Relaxed structures: TiV2TaC4

In TiV2TaC4, every Ti atom was replaced by Mo or W. Each began in the structure of TiV2TaC4, and the atoms and the lattice relaxed within its symmetry.

TiV2TaC4 (R3m), relaxed in PBEsol (our DFT code):
{"group": "R3m", "cell": {"a": 3.015, "c": 29.259}, "sites": [["C", "3a", 0, 0, 0.1257], ["C", "3a", 0, 0, 0.3797], ["C", "3a", 0, 0, 0.6235], ["C", "3a", 0, 0, 0.8714], ["Ta", "3a", 0, 0, 0.0016], ["Ti", "3a", 0, 0, 0.247], ["V", "3a", 0, 0, 0.4982], ["V", "3a", 0, 0, 0.753]]}

TiV2TaC4 (R3m), relaxed in SOGGA11 (VASP):
{"group": "R3m", "cell": {"a": 3.071, "c": 29.778}, "sites": [["C", "3a", 0, 0, 0.1281], ["C", "3a", 0, 0, 0.3756], ["C", "3a", 0, 0, 0.6216], ["C", "3a", 0, 0, 0.8745], ["Ta", "3a", 0, 0, 0.9986], ["Ti", "3a", 0, 0, 0.7529], ["V", "3a", 0, 0, 0.2471], ["V", "3a", 0, 0, 0.5016]]}

TiV2TaC4 (R3m), relaxed in r2SCAN+SOC (our DFT code):
{"group": "R3m", "cell": {"a": 3.034, "c": 29.453}, "sites": [["C", "3a", 0, 0, 0.1256], ["C", "3a", 0, 0, 0.3793], ["C", "3a", 0, 0, 0.6238], ["C", "3a", 0, 0, 0.8716], ["Ta", "3a", 0, 0, 0.0016], ["Ti", "3a", 0, 0, 0.247], ["V", "3a", 0, 0, 0.4982], ["V", "3a", 0, 0, 0.7529]]}

TiV2TaC4 (R3m), relaxed in HSE06 (our DFT code):
{"group": "R3m", "cell": {"a": 3.014, "c": 29.281}, "sites": [["C", "3a", 0, 0, 0.1257], ["C", "3a", 0, 0, 0.3798], ["C", "3a", 0, 0, 0.6235], ["C", "3a", 0, 0, 0.8713], ["Ta", "3a", 0, 0, 0.0018], ["Ti", "3a", 0, 0, 0.2469], ["V", "3a", 0, 0, 0.4979], ["V", "3a", 0, 0, 0.7531]]}

TiV2TaC4 (R3m), relaxed in HISS (our DFT code):
{"group": "R3m", "cell": {"a": 3.001, "c": 29.151}, "sites": [["C", "3a", 0, 0, 0.1257], ["C", "3a", 0, 0, 0.3799], ["C", "3a", 0, 0, 0.6235], ["C", "3a", 0, 0, 0.8712], ["Ta", "3a", 0, 0, 0.0019], ["Ti", "3a", 0, 0, 0.2469], ["V", "3a", 0, 0, 0.4978], ["V", "3a", 0, 0, 0.7532]]}

MoV2TaC4 (R3m), unstable to distortion according to a learned potential, relaxed in PBEsol (our DFT code):
{"group": "R3m", "cell": {"a": 3.023, "c": 29.349}, "sites": [["C", "3a", 0, 0, 0.1257], ["C", "3a", 0, 0, 0.3795], ["C", "3a", 0, 0, 0.6242], ["C", "3a", 0, 0, 0.8706], ["Mo", "3a", 0, 0, 0.2483], ["Ta", "3a", 0, 0, 0.0018], ["V", "3a", 0, 0, 0.4967], ["V", "3a", 0, 0, 0.7532]]}

MoV2TaC4 (R3m), unstable to distortion according to a learned potential, relaxed in SOGGA11 (VASP):
{"group": "R3m", "cell": {"a": 3.069, "c": 29.785}, "sites": [["C", "3a", 0, 0, 0.1258], ["C", "3a", 0, 0, 0.3779], ["C", "3a", 0, 0, 0.624], ["C", "3a", 0, 0, 0.8723], ["Mo", "3a", 0, 0, 0.2487], ["Ta", "3a", 0, 0, 0.0011], ["V", "3a", 0, 0, 0.4972], ["V", "3a", 0, 0, 0.7531]]}

MoV2TaC4 (R3m), unstable to distortion according to a learned potential, relaxed in r2SCAN+SOC (our DFT code):
{"group": "R3m", "cell": {"a": 3.042, "c": 29.542}, "sites": [["C", "3a", 0, 0, 0.1256], ["C", "3a", 0, 0, 0.379], ["C", "3a", 0, 0, 0.6246], ["C", "3a", 0, 0, 0.8709], ["Mo", "3a", 0, 0, 0.2487], ["Ta", "3a", 0, 0, 0.0016], ["V", "3a", 0, 0, 0.4963], ["V", "3a", 0, 0, 0.7534]]}

MoV2TaC4 (R3m), unstable to distortion according to a learned potential, relaxed in HSE06 (our DFT code):
{"group": "R3m", "cell": {"a": 3.024, "c": 29.298}, "sites": [["C", "3a", 0, 0, 0.1258], ["C", "3a", 0, 0, 0.3795], ["C", "3a", 0, 0, 0.6242], ["C", "3a", 0, 0, 0.8705], ["Mo", "3a", 0, 0, 0.2487], ["Ta", "3a", 0, 0, 0.0014], ["V", "3a", 0, 0, 0.4963], ["V", "3a", 0, 0, 0.7537]]}

MoV2TaC4 (R3m), unstable to distortion according to a learned potential, relaxed in HISS (our DFT code):
{"group": "R3m", "cell": {"a": 3.01, "c": 29.166}, "sites": [["C", "3a", 0, 0, 0.1258], ["C", "3a", 0, 0, 0.3796], ["C", "3a", 0, 0, 0.6242], ["C", "3a", 0, 0, 0.8704], ["Mo", "3a", 0, 0, 0.2486], ["Ta", "3a", 0, 0, 0.0014], ["V", "3a", 0, 0, 0.4964], ["V", "3a", 0, 0, 0.7536]]}

WV2TaC4 (R3m), relaxed in PBEsol (our DFT code):
{"group": "R3m", "cell": {"a": 3.027, "c": 29.365}, "sites": [["C", "3a", 0, 0, 0.1256], ["C", "3a", 0, 0, 0.3796], ["C", "3a", 0, 0, 0.624], ["C", "3a", 0, 0, 0.871], ["Ta", "3a", 0, 0, 0.0019], ["V", "3a", 0, 0, 0.4964], ["V", "3a", 0, 0, 0.7533], ["W", "3a", 0, 0, 0.2482]]}

WV2TaC4 (R3m), relaxed in SOGGA11 (VASP):
{"group": "R3m", "cell": {"a": 3.076, "c": 29.838}, "sites": [["C", "3a", 0, 0, 0.1273], ["C", "3a", 0, 0, 0.3762], ["C", "3a", 0, 0, 0.622], ["C", "3a", 0, 0, 0.8744], ["Ta", "3a", 0, 0, 0.9986], ["V", "3a", 0, 0, 0.2468], ["V", "3a", 0, 0, 0.5033], ["W", "3a", 0, 0, 0.7515]]}

WV2TaC4 (R3m), relaxed in r2SCAN+SOC (our DFT code):
{"group": "R3m", "cell": {"a": 3.045, "c": 29.532}, "sites": [["C", "3a", 0, 0, 0.1284], ["C", "3a", 0, 0, 0.3759], ["C", "3a", 0, 0, 0.6211], ["C", "3a", 0, 0, 0.8744], ["Ta", "3a", 0, 0, 0.9985], ["V", "3a", 0, 0, 0.2464], ["V", "3a", 0, 0, 0.5041], ["W", "3a", 0, 0, 0.7512]]}

WV2TaC4 (R3m), relaxed in HSE06 (our DFT code):
{"group": "R3m", "cell": {"a": 3.029, "c": 29.299}, "sites": [["C", "3a", 0, 0, 0.1289], ["C", "3a", 0, 0, 0.376], ["C", "3a", 0, 0, 0.6205], ["C", "3a", 0, 0, 0.8744], ["Ta", "3a", 0, 0, 0.9985], ["V", "3a", 0, 0, 0.2461], ["V", "3a", 0, 0, 0.5042], ["W", "3a", 0, 0, 0.7514]]}

WV2TaC4 (R3m), relaxed in HISS (our DFT code):
{"group": "R3m", "cell": {"a": 3.016, "c": 29.168}, "sites": [["C", "3a", 0, 0, 0.1256], ["C", "3a", 0, 0, 0.3796], ["C", "3a", 0, 0, 0.624], ["C", "3a", 0, 0, 0.871], ["Ta", "3a", 0, 0, 0.0015], ["V", "3a", 0, 0, 0.4958], ["V", "3a", 0, 0, 0.7539], ["W", "3a", 0, 0, 0.2485]]}
